Relaxed structures: WMoS4

The amount of Bi in a sheet of WMoS4 was varied, by putting it in place of one Mo atom in cells of 36 and 24 atoms. In each cell the atoms and the in-plane lattice relaxed.

Bi substituting for Mo in a sheet of WMoS4, 16.7% Bi, relaxed in PBEsol (VASP):
36
Lattice="-5.5841 9.6596 0 -5.5841 -9.6596 0 0 0 16.1348" pbc="T T F"
S -6.569 -4.748 6.51
S -3.777 -3.315 6.509
S -9.331 -3.166 6.544
S -1.09 -1.861 6.492
S -6.41 -1.612 6.51
S -8.998 0 6.486
S -3.665 0 6.547
S -6.41 1.612 6.51
S -1.09 1.861 6.492
S -9.331 3.166 6.544
S -3.777 3.315 6.509
S -6.569 4.748 6.51
Mo -5.653 -6.313 8.067
W -8.408 -4.767 8.067
Mo -5.589 -3.225 8.067
W -2.875 -1.735 8.067
W -8.221 -1.623 8.067
Bi -11.154 0 8.067
Mo -5.516 0 8.067
W -8.221 1.623 8.067
W -2.875 1.735 8.067
Mo -5.589 3.225 8.067
W -8.408 4.767 8.067
Mo -5.653 6.313 8.067
S -6.569 -4.748 9.624
S -3.777 -3.315 9.625
S -9.331 -3.166 9.591
S -1.09 -1.861 9.643
S -6.41 -1.612 9.624
S -8.998 0 9.649
S -3.665 0 9.588
S -6.41 1.612 9.624
S -1.09 1.861 9.643
S -9.331 3.166 9.591
S -3.777 3.315 9.625
S -6.569 4.748 9.624

Bi substituting for Mo in a sheet of WMoS4, 25% Bi, relaxed in PBEsol (VASP):
24
Lattice="-5.6554 6.4983 0 -5.6554 -6.4983 0 0 0 16.1348" pbc="T T F"
S -6.8 -4.645 6.502
S -3.839 -3.365 6.534
S -6.519 -1.577 6.503
S -9.128 0 6.486
S -6.519 1.577 6.503
S -3.839 3.365 6.534
S -6.8 4.645 6.502
S -3.712 0 6.566
Mo -5.698 -3.165 8.067
W -2.937 -1.774 8.067
W -8.344 -1.62 8.067
Bi -11.281 0 8.067
Mo -5.605 0 8.067
W -8.344 1.62 8.067
W -2.937 1.774 8.067
Mo -5.698 3.165 8.067
S -6.8 -4.645 9.632
S -3.839 -3.365 9.6
S -6.519 -1.577 9.632
S -9.128 0 9.648
S -3.712 0 9.569
S -6.519 1.577 9.632
S -3.839 3.365 9.6
S -6.8 4.645 9.632
